Relaxed structures from a DFT study of Sn on Ta's site in LiTaO3 (R3c)

They can include metastable forms and reference structures, such as a clean host or a free molecule. Learned potentials proposed many of the starting structures, and made any amorphous part.

A periodic cell (Li16O48SnTa15, net moment 1 μB), relaxed in HSE06:
80
Lattice="5.1374 -8.8982 0 -5.1374 -8.8982 0 -5.1374 -2.9661 -9.201" pbc="T T T"
Li -5.126 -11.881 -9.184
Li -7.694 -7.404 -9.195
Li -2.584 -7.438 -9.181
Ta -5.159 -14.841 -8.488
Ta -7.691 -10.371 -8.488
Ta -2.577 -10.38 -8.478
Ta -5.118 -5.928 -8.48
O -4.215 -19.384 -7.579
O -4.462 -4.4 -7.553
O -4.117 -16.105 -7.501
O -6.777 -15.044 -7.516
O -1.616 -15.008 -7.502
O -4.533 -13.285 -7.541
O -6.716 -11.667 -7.49
O -1.599 -11.722 -7.519
O -4.207 -10.596 -7.51
O -7.059 -8.826 -7.533
O -1.937 -8.849 -7.53
O -4.126 -7.244 -7.513
Li -2.65 -13.352 -7.062
Li -5.123 -8.898 -6.886
Li -0.015 -8.849 -6.869
Li -2.568 -4.445 -6.85
Sn 0.056 -11.788 -6.294
Ta -2.543 -16.315 -6.187
Ta -5.128 -11.879 -6.174
Ta -2.571 -7.421 -6.173
O -3.555 -17.591 -5.208
O -3.122 -14.74 -5.224
O -6.115 -13.181 -5.203
O -3.473 -12.097 -5.223
O -5.755 -10.343 -5.213
O -0.654 -10.284 -5.187
O -3.565 -8.729 -5.208
O -6.052 -7.645 -5.22
O -0.926 -7.617 -5.227
O -3.186 -5.897 -5.213
O -3.433 -3.171 -5.197
O -0.891 -13.295 -5.116
Li -2.539 -10.395 -4.608
Li 2.567 -10.387 -4.581
Li -0.027 -5.961 -4.563
Li -5.06 -6.046 -4.539
Ta -5.143 -8.921 -3.88
Ta -0.021 -8.927 -3.899
Ta -2.599 -4.412 -3.9
Ta -2.65 -13.357 -3.818
O -1.633 -18.014 -2.915
O -1.611 -14.645 -2.87
O 0.901 -13.559 -2.934
O -4.253 -13.523 -2.891
O -1.921 -11.824 -2.942
O -4.13 -10.212 -2.908
O 1.01 -10.19 -2.902
O -1.641 -9.099 -2.898
O -4.525 -7.365 -2.931
O 0.614 -7.341 -2.94
O -1.579 -5.744 -2.904
O -1.934 -2.921 -2.898
Li 0 -11.856 -2.273
Li -2.58 -7.397 -2.302
Li 2.532 -7.421 -2.263
Li -0.034 -2.95 -2.225
Ta -0.005 -14.84 -1.581
Ta -2.566 -10.372 -1.587
Ta 2.565 -10.387 -1.579
Ta -0.038 -5.959 -1.584
O -1.006 -16.141 -0.616
O -0.625 -13.306 -0.608
O -3.568 -11.696 -0.629
O 1.563 -11.686 -0.609
O -0.931 -10.604 -0.625
O -3.191 -8.857 -0.613
O 1.944 -8.856 -0.613
O -1.008 -7.267 -0.616
O 1.617 -6.166 -0.619
O -3.491 -6.142 -0.642
O -0.625 -4.414 -0.601
O -0.928 -1.706 -0.622
Li -0.005 -0.008 -0.011

A periodic cell (Li16O48SnTa15, net moment 1 μB), relaxed in HSE06:
80
Lattice="5.1374 -8.8982 0 -5.1374 -8.8982 0 -5.1374 -2.9661 -9.201" pbc="T T T"
Li -7.696 -16.298 -9.181
Li -7.675 -7.417 -9.178
Ta -5.126 -14.837 -8.487
Ta -7.721 -10.367 -8.481
Ta -2.589 -10.373 -8.482
Ta -5.135 -5.933 -8.479
O -4.234 -19.45 -7.555
O -1.657 -11.751 -7.575
O -4.13 -16.133 -7.513
O -6.77 -15.074 -7.538
O -1.632 -15.042 -7.525
O -4.542 -13.294 -7.512
O -6.75 -11.683 -7.49
O -4.234 -10.588 -7.528
O -1.948 -8.868 -7.5
O -7.078 -8.841 -7.521
O -4.127 -7.241 -7.509
O -4.456 -4.417 -7.516
Li -7.667 -13.421 -6.974
Li -2.613 -13.389 -6.885
Li -5.149 -8.879 -6.882
Li -0.006 -8.888 -6.864
Sn -0.094 -11.848 -6.299
Ta -2.565 -16.311 -6.177
Ta -5.152 -11.842 -6.188
Ta -2.564 -7.403 -6.171
O -3.563 -17.606 -5.208
O -3.21 -14.779 -5.237
O -1.032 -13.218 -5.181
O -6.218 -13.13 -5.222
O -3.543 -12.076 -5.203
O -5.762 -10.308 -5.222
O -0.673 -10.284 -5.198
O -3.565 -8.707 -5.205
O -6.066 -7.618 -5.213
O -0.933 -7.601 -5.206
O -3.192 -5.837 -5.242
O -3.452 -3.019 -5.129
Li 0.002 -14.801 -4.615
Li -2.564 -10.378 -4.571
Li 0.043 -5.954 -4.554
Li -2.504 -19.161 -4.521
Ta -2.532 -13.346 -3.905
Ta -5.121 -8.885 -3.878
Ta -0.017 -8.94 -3.904
Ta -2.518 -4.516 -3.808
O -1.631 -18.021 -2.93
O -1.571 -14.661 -2.895
O -4.218 -13.597 -2.939
O 0.933 -13.534 -2.941
O -1.959 -11.816 -2.909
O -4.13 -10.191 -2.908
O 1.029 -10.236 -2.939
O -1.63 -9.111 -2.896
O -4.498 -7.354 -2.92
O 0.627 -7.391 -2.907
O -1.569 -5.819 -2.89
O -1.917 -2.959 -2.883
Li -0.012 -11.862 -2.28
Li 2.555 -7.433 -2.304
Li 0.031 -2.992 -2.268
Li -2.565 -7.452 -2.235
Ta -0.008 -14.838 -1.581
Ta -2.563 -10.378 -1.58
Ta 2.575 -10.386 -1.577
Ta 0.043 -5.952 -1.582
O -0.999 -16.134 -0.611
O -0.62 -13.295 -0.628
O -3.567 -11.682 -0.61
O 1.573 -11.684 -0.603
O -0.926 -10.597 -0.617
O -3.19 -8.84 -0.628
O 1.933 -8.847 -0.646
O -0.992 -7.232 -0.598
O -3.495 -6.133 -0.63
O 1.667 -6.139 -0.616
O -0.598 -4.411 -0.618
O -0.925 -1.698 -0.619
Li -5.127 -8.905 -0.023
Li -0.007 -8.902 -0.013

A periodic cell (Li16O48SnTa15, charge +3), relaxed in DD-RSH-CAM:
80
Lattice="5.1374 -8.8982 0 -5.1374 -8.8982 0 -5.1374 -2.9661 -9.201" pbc="T T T"
Li -2.725 -16.411 -9.164
Li -5.226 -11.867 -9.145
Ta -5.271 -6.217 -8.719
Ta -2.617 -10.436 -8.561
Ta -5.084 -14.822 -8.518
Ta -7.725 -10.379 -8.458
O -1.592 -11.788 -7.655
O -4.076 -16.113 -7.556
O -4.116 -7.201 -7.56
O -4.218 -19.605 -7.471
O -6.731 -15.143 -7.543
O -1.566 -15.023 -7.48
O -4.592 -13.31 -7.477
O -6.647 -11.627 -7.524
O -4.171 -10.601 -7.486
O -1.875 -8.948 -7.491
O -7.13 -8.846 -7.505
Li -7.121 -13.381 -7.132
Li -4.984 -17.768 -6.964
Li -2.587 -13.411 -6.892
Li -5.185 -8.886 -6.857
Ta -2.485 -7.583 -6.35
Ta -2.578 -16.276 -6.167
Sn -0.281 -11.687 -6.187
O -3.627 -4.756 -6.245
Ta -5.126 -11.798 -6.15
O -3.626 -3.594 -5.452
O -3.37 -5.779 -5.33
O -3.644 -17.575 -5.244
O -3.226 -14.768 -5.22
O -1.109 -13.173 -5.218
O -6.222 -13.129 -5.228
O -3.55 -12.047 -5.15
O -5.76 -10.295 -5.195
O -3.604 -8.642 -5.236
O -6.117 -7.635 -5.179
O -1.01 -7.561 -5.168
O -0.812 -10.197 -5.117
Li -5.142 -14.793 -4.764
Li -0.16 -14.787 -4.564
Li -2.463 -18.956 -4.486
Li -2.662 -10.339 -4.479
Ta -2.579 -13.325 -3.879
Ta -0.044 -8.912 -3.888
Ta -5.097 -8.829 -3.882
Ta -2.465 -4.449 -3.747
O 1.057 -10.201 -2.984
O -1.598 -18.024 -2.894
O -1.541 -14.619 -2.935
O -4.235 -13.582 -2.881
O 0.995 -13.535 -2.897
O -2.007 -11.819 -2.851
O -4.089 -10.139 -2.929
O 0.682 -7.389 -2.893
O -4.5 -7.318 -2.923
O -1.575 -5.816 -2.925
O -1.901 -2.902 -2.92
O -1.601 -9.087 -2.807
Li -5.051 -11.804 -2.562
Li -2.463 -16.301 -2.41
Li -0.02 -11.865 -2.312
Li -2.595 -7.432 -2.198
Ta 0.066 -6.08 -1.658
Ta -0.011 -14.803 -1.591
Ta -2.569 -10.345 -1.55
Ta 2.573 -10.349 -1.582
O -1.068 -16.1 -0.668
O -0.607 -13.272 -0.645
O 1.563 -11.659 -0.635
O -0.973 -10.597 -0.556
O -3.229 -8.852 -0.574
O 1.896 -8.848 -0.635
O -1.039 -7.226 -0.615
O -3.559 -6.189 -0.577
O 1.606 -6.123 -0.565
O -0.772 -4.516 -0.641
O -0.959 -1.716 -0.559
O -3.653 -11.611 -0.539
Li -0.05 -17.704 -0.199
Li -2.53 -13.251 -0.13

A periodic cell (Li16O48SnTa15, charge +2, net moment 1 μB), relaxed in DD-RSH-CAM:
80
Lattice="5.1374 -8.8982 0 -5.1374 -8.8982 0 -5.1374 -2.9661 -9.201" pbc="T T T"
Li -2.704 -16.333 -9.164
Li -5.093 -11.924 -9.153
Li -2.546 -7.427 -9.143
Ta -5.242 -6.215 -8.653
Ta -5.169 -14.821 -8.476
Ta -7.651 -10.364 -8.481
Ta -2.548 -10.361 -8.465
O -4.202 -19.291 -7.594
O -1.667 -15.105 -7.567
O -4.119 -16.075 -7.492
O -6.774 -15.055 -7.497
O -4.537 -13.274 -7.536
O -6.692 -11.648 -7.463
O -1.48 -11.65 -7.49
O -4.155 -10.615 -7.48
O -7.066 -8.847 -7.508
O -1.933 -8.829 -7.524
O -4.144 -7.263 -7.518
O -4.686 -4.613 -7.188
Li -2.613 -13.363 -7.108
Li -5.151 -17.576 -6.958
Li -5.126 -8.925 -6.819
Li -7.514 -13.351 -6.714
Ta -2.562 -16.316 -6.164
Ta -5.095 -11.866 -6.175
Sn 0.112 -11.484 -6.233
Ta -2.581 -7.423 -6.162
O -0.227 -13.621 -6.086
O -3.62 -17.592 -5.22
O -3.054 -14.719 -5.202
O -6.114 -13.151 -5.207
O -3.424 -12.14 -5.213
O -5.7 -10.354 -5.189
O -3.585 -8.699 -5.191
O -6.082 -7.68 -5.199
O -0.951 -7.639 -5.202
O -3.14 -5.878 -5.208
O -3.437 -3.131 -5.205
O -0.778 -10.291 -5.031
Li -0.107 -5.972 -4.681
Li -7.668 -10.364 -4.539
Li -2.63 -10.399 -4.537
Li -5.027 -6.145 -4.486
Ta -5.146 -8.915 -3.865
Ta -0.045 -8.916 -3.857
Ta -2.581 -4.404 -3.879
Ta -2.765 -13.349 -3.746
O -1.534 -14.566 -2.98
O -1.611 -18.043 -2.881
O 0.925 -13.554 -2.943
O -1.981 -11.834 -2.911
O -4.11 -10.191 -2.89
O 1.018 -10.146 -2.87
O -4.542 -7.353 -2.935
O 0.656 -7.324 -2.941
O -1.558 -5.739 -2.921
O -1.946 -2.91 -2.884
O -4.295 -13.496 -2.802
O -1.629 -9.075 -2.808
Li -5.202 -11.761 -2.357
Li -2.634 -7.371 -2.351
Li -2.497 -16.329 -2.284
Li -0.027 -11.845 -2.271
Ta 0.014 -14.802 -1.588
Ta 2.553 -10.39 -1.55
Ta -0.025 -6.089 -1.621
Ta -2.588 -10.358 -1.536
O -1.054 -16.085 -0.67
O -3.49 -6.172 -0.664
O -0.605 -13.297 -0.601
O 1.536 -11.672 -0.604
O -0.959 -10.618 -0.6
O 1.996 -8.864 -0.56
O -1.012 -7.317 -0.614
O 1.58 -6.166 -0.592
O -0.741 -4.53 -0.617
O -0.934 -1.748 -0.563
O -3.627 -11.666 -0.544
O -3.235 -8.897 -0.524
Li -0.077 -17.739 -0.204

A periodic cell (Li16O48SnTa15, charge +1), relaxed in DD-RSH-CAM:
80
Lattice="5.1374 -8.8982 0 -5.1374 -8.8982 0 -5.1374 -2.9661 -9.201" pbc="T T T"
Li -2.648 -16.317 -9.166
Li -5.095 -11.91 -9.163
Li -2.554 -7.419 -9.148
Ta -5.22 -6.132 -8.579
Ta -5.158 -14.825 -8.467
Ta -7.671 -10.383 -8.47
Ta -2.566 -10.344 -8.485
O -4.201 -19.387 -7.575
O -1.7 -15.15 -7.587
O -1.504 -11.604 -7.554
O -4.145 -16.106 -7.486
O -6.777 -15.043 -7.504
O -4.508 -13.287 -7.534
O -6.682 -11.671 -7.474
O -4.177 -10.608 -7.503
O -7.089 -8.872 -7.496
O -1.94 -8.812 -7.539
O -4.141 -7.273 -7.51
O -4.731 -4.63 -7.166
Li -2.457 -13.34 -6.989
Li -5.162 -17.658 -6.911
Li -5.133 -8.928 -6.836
Li -2.496 -4.461 -6.724
Ta -2.572 -16.316 -6.164
Ta -5.092 -11.88 -6.185
Sn 0.084 -11.623 -6.221
Ta -2.574 -7.416 -6.168
O -0.468 -13.548 -5.975
O -3.611 -17.6 -5.209
O -3.103 -14.744 -5.188
O -6.089 -13.156 -5.196
O -3.397 -12.135 -5.24
O -5.683 -10.356 -5.2
O -3.576 -8.699 -5.194
O -6.086 -7.682 -5.215
O -0.944 -7.645 -5.208
O -3.115 -5.875 -5.204
O -3.392 -3.131 -5.189
O -0.732 -10.288 -5.077
Li -7.661 -10.361 -4.559
Li -2.599 -10.388 -4.556
Li -5.051 -6.017 -4.616
Li -0.098 -5.982 -4.642
Ta -5.14 -8.899 -3.87
Ta -0.03 -8.92 -3.868
Ta -2.58 -4.38 -3.886
Ta -2.756 -13.34 -3.769
O -1.53 -14.557 -2.993
O -1.613 -18.035 -2.899
O 0.937 -13.539 -2.935
O -1.975 -11.825 -2.92
O -4.112 -10.184 -2.891
O 1.017 -10.157 -2.877
O -4.532 -7.343 -2.944
O 0.629 -7.32 -2.936
O -1.552 -5.728 -2.909
O -1.932 -2.903 -2.872
O -4.283 -13.485 -2.822
O -1.627 -9.086 -2.831
Li -2.522 -16.312 -2.279
Li -0.018 -11.842 -2.253
Li -2.619 -7.374 -2.339
Li -0.062 -2.866 -2.291
Ta 0.018 -14.798 -1.6
Ta -0.042 -6.048 -1.608
Ta -2.579 -10.357 -1.547
Ta 2.559 -10.378 -1.549
O -1.055 -16.075 -0.689
O -0.6 -13.285 -0.617
O 1.539 -11.667 -0.605
O -0.955 -10.614 -0.602
O -3.225 -8.88 -0.556
O 1.972 -8.839 -0.601
O -1.017 -7.298 -0.605
O -3.497 -6.172 -0.647
O 1.59 -6.141 -0.624
O -0.689 -4.48 -0.6
O -0.942 -1.724 -0.567
O -3.619 -11.639 -0.533
Li -0.086 -17.716 -0.109

A periodic cell (Li16O48SnTa15, net moment 1 μB), relaxed in DD-RSH-CAM:
80
Lattice="5.1374 -8.8982 0 -5.1374 -8.8982 0 -5.1374 -2.9661 -9.201" pbc="T T T"
Li -7.694 -16.294 -9.187
Li -7.675 -7.422 -9.181
Ta -5.123 -14.839 -8.489
Ta -7.72 -10.37 -8.48
Ta -2.59 -10.375 -8.483
Ta -5.135 -5.931 -8.476
O -4.223 -19.47 -7.552
O -1.649 -11.733 -7.572
O -4.121 -16.118 -7.512
O -6.763 -15.088 -7.539
O -1.625 -15.057 -7.522
O -4.561 -13.299 -7.509
O -6.743 -11.672 -7.484
O -4.225 -10.604 -7.529
O -1.965 -8.873 -7.496
O -7.096 -8.844 -7.519
O -4.12 -7.219 -7.504
O -4.474 -4.42 -7.513
Li -7.662 -13.44 -7.018
Li -2.61 -13.384 -6.891
Li -5.149 -8.88 -6.892
Li -0.002 -8.894 -6.872
Sn -0.098 -11.848 -6.3
Ta -2.564 -16.309 -6.177
Ta -5.148 -11.845 -6.185
Ta -2.559 -7.406 -6.175
O -3.574 -17.589 -5.205
O -3.192 -14.784 -5.233
O -1.042 -13.197 -5.178
O -6.219 -13.112 -5.214
O -3.552 -12.091 -5.202
O -5.745 -10.309 -5.226
O -0.658 -10.279 -5.193
O -3.574 -8.687 -5.201
O -6.077 -7.633 -5.21
O -0.945 -7.611 -5.201
O -3.167 -5.837 -5.242
O -3.478 -3.014 -5.118
Li -5.073 -14.858 -4.561
Li 0.001 -14.786 -4.626
Li -2.557 -10.377 -4.581
Li -2.501 -19.146 -4.527
Ta -2.533 -13.346 -3.906
Ta -5.119 -8.887 -3.881
Ta -0.018 -8.941 -3.904
Ta -2.514 -4.517 -3.81
O -1.624 -18.045 -2.936
O -1.564 -14.642 -2.895
O -4.212 -13.613 -2.938
O 0.944 -13.557 -2.943
O -1.976 -11.819 -2.905
O -4.12 -10.177 -2.91
O 1.031 -10.214 -2.93
O -1.623 -9.125 -2.892
O -4.519 -7.362 -2.912
O 0.608 -7.39 -2.902
O -1.57 -5.803 -2.881
O -1.934 -2.967 -2.871
Li -0.009 -11.869 -2.287
Li 2.555 -7.436 -2.314
Li 0.032 -2.996 -2.271
Li -2.564 -7.457 -2.228
Ta -0.011 -14.838 -1.584
Ta -2.563 -10.381 -1.581
Ta 2.58 -10.385 -1.577
Ta 0.044 -5.952 -1.579
O -1.009 -16.114 -0.61
O -0.6 -13.292 -0.631
O -3.578 -11.666 -0.607
O 1.565 -11.666 -0.6
O -0.939 -10.61 -0.611
O -3.173 -8.841 -0.628
O 1.953 -8.847 -0.648
O -1.003 -7.219 -0.592
O -3.509 -6.151 -0.626
O 1.654 -6.152 -0.61
O -0.582 -4.411 -0.616
O -0.935 -1.707 -0.612
Li -5.127 -8.895 -0.036
Li -0.007 -8.901 -0.022

A periodic cell (Li16O48SnTa15, charge -1), relaxed in DD-RSH-CAM:
80
Lattice="5.1374 -8.8982 0 -5.1374 -8.8982 0 -5.1374 -2.9661 -9.201" pbc="T T T"
Li -0.003 -11.853 -9.15
Li -7.678 -7.412 -9.185
Li -2.577 -7.427 -9.199
Ta -5.137 -14.829 -8.479
Ta -7.705 -10.376 -8.479
Ta -2.572 -10.38 -8.481
Ta -5.127 -5.929 -8.482
O -4.191 -19.466 -7.538
O -4.13 -16.121 -7.508
O -6.756 -15.051 -7.511
O -1.619 -15.064 -7.519
O -4.517 -13.305 -7.513
O -6.692 -11.664 -7.508
O -1.588 -11.686 -7.543
O -4.196 -10.604 -7.514
O -7.085 -8.851 -7.517
O -1.957 -8.852 -7.521
O -4.124 -7.23 -7.514
O -4.49 -4.43 -7.538
Li -2.528 -13.352 -6.873
Li -5.137 -8.895 -6.899
Li -0.012 -8.909 -6.878
Li -2.571 -4.431 -6.855
Ta -2.575 -16.31 -6.177
Ta -5.128 -11.872 -6.177
Sn 0 -11.863 -6.223
Ta -2.565 -7.405 -6.177
O -3.568 -17.608 -5.21
O -3.199 -14.804 -5.214
O -6.127 -13.161 -5.214
O -1.048 -13.228 -5.193
O -3.517 -12.076 -5.203
O -5.743 -10.338 -5.214
O -0.656 -10.28 -5.182
O -3.576 -8.7 -5.21
O -6.084 -7.641 -5.208
O -0.947 -7.621 -5.21
O -3.186 -5.894 -5.216
O -3.439 -3.187 -5.183
Li -0.004 -14.813 -4.628
Li -7.705 -10.388 -4.608
Li -2.555 -10.374 -4.598
Li 0.004 -5.925 -4.547
Ta -2.523 -13.339 -3.903
Ta -5.137 -8.897 -3.884
Ta -0.017 -8.937 -3.901
Ta -2.592 -4.409 -3.901
O -1.619 -18.024 -2.913
O -1.563 -14.642 -2.886
O -4.183 -13.584 -2.926
O 0.945 -13.572 -2.903
O -1.951 -11.821 -2.903
O -4.125 -10.184 -2.912
O 1.013 -10.191 -2.9
O -1.628 -9.115 -2.886
O -4.523 -7.375 -2.912
O 0.604 -7.378 -2.921
O -1.554 -5.731 -2.923
O -1.937 -2.925 -2.89
Li 0.001 -11.863 -2.275
Li -2.548 -7.389 -2.28
Li 2.543 -7.407 -2.27
Li 0.019 -2.989 -2.287
Ta 0.002 -14.833 -1.581
Ta -2.57 -10.374 -1.578
Ta 2.573 -10.381 -1.579
Ta 0 -5.927 -1.619
O -1.006 -16.119 -0.612
O -0.605 -13.304 -0.609
O -3.575 -11.676 -0.621
O 1.56 -11.668 -0.606
O -0.945 -10.606 -0.604
O -3.183 -8.86 -0.608
O 1.955 -8.854 -0.623
O -1.018 -7.214 -0.626
O -3.509 -6.155 -0.618
O 1.622 -6.173 -0.624
O -0.598 -4.406 -0.622
O -0.947 -1.707 -0.606
Li 0 -8.877 -0.01

A periodic cell (Li16O48SnTa15, net moment 1 μB), relaxed in DD-RSH-CAM:
80
Lattice="5.1374 -8.8982 0 -5.1374 -8.8982 0 -5.1374 -2.9661 -9.201" pbc="T T T"
Li -5.125 -11.882 -9.192
Li -2.585 -7.438 -9.188
Ta -5.158 -14.84 -8.489
Ta -7.688 -10.368 -8.49
Ta -2.575 -10.381 -8.478
Ta -5.12 -5.926 -8.48
O -4.203 -19.395 -7.58
O -4.111 -16.088 -7.498
O -6.765 -15.058 -7.512
O -1.607 -15.019 -7.499
O -4.549 -13.287 -7.538
O -6.71 -11.65 -7.487
O -1.588 -11.705 -7.515
O -4.194 -10.61 -7.507
O -1.955 -8.853 -7.526
O -7.077 -8.828 -7.529
O -4.121 -7.226 -7.511
O -4.481 -4.4 -7.55
Li -2.652 -13.349 -7.078
Li -5.123 -8.898 -6.895
Li -0.014 -8.849 -6.877
Li -2.57 -4.445 -6.858
Sn 0.066 -11.781 -6.303
Ta -2.545 -16.311 -6.186
Ta -5.128 -11.879 -6.175
Ta -2.571 -7.421 -6.174
O -3.562 -17.574 -5.207
O -3.107 -14.743 -5.218
O -6.121 -13.165 -5.2
O -3.484 -12.112 -5.219
O -5.737 -10.347 -5.209
O -0.632 -10.29 -5.183
O -3.571 -8.713 -5.206
O -6.064 -7.658 -5.218
O -0.939 -7.633 -5.224
O -3.17 -5.9 -5.21
O -3.444 -3.184 -5.194
O -0.884 -13.276 -5.115
Li -2.535 -10.398 -4.618
Li 2.566 -10.389 -4.59
Li -0.034 -5.964 -4.57
Li -5.058 -6.049 -4.546
Ta -5.143 -8.92 -3.882
Ta -0.02 -8.929 -3.901
Ta -2.601 -4.412 -3.901
Ta -2.659 -13.36 -3.816
O -1.621 -18.029 -2.912
O -1.607 -14.628 -2.867
O 0.913 -13.573 -2.93
O -4.247 -13.536 -2.885
O -1.941 -11.83 -2.939
O -4.124 -10.194 -2.906
O 1.017 -10.174 -2.899
O -1.629 -9.115 -2.896
O -4.543 -7.367 -2.928
O 0.595 -7.344 -2.935
O -1.573 -5.727 -2.9
O -1.952 -2.925 -2.893
Li -0.001 -11.857 -2.28
Li -2.579 -7.398 -2.311
Li 2.532 -7.421 -2.27
Li -0.037 -2.949 -2.231
Ta -0.004 -14.838 -1.583
Ta -2.567 -10.373 -1.588
Ta 2.565 -10.387 -1.581
Ta -0.041 -5.959 -1.582
O -1.012 -16.123 -0.613
O -0.607 -13.309 -0.604
O -3.576 -11.68 -0.627
O 1.556 -11.668 -0.606
O -0.943 -10.619 -0.623
O -3.173 -8.86 -0.609
O 1.962 -8.859 -0.609
O -1.015 -7.252 -0.613
O -3.502 -6.156 -0.641
O 1.605 -6.18 -0.616
O -0.609 -4.417 -0.596
O -0.94 -1.719 -0.619
Li -5.142 -8.906 -0.021
Li -2.557 -4.437 -0.001
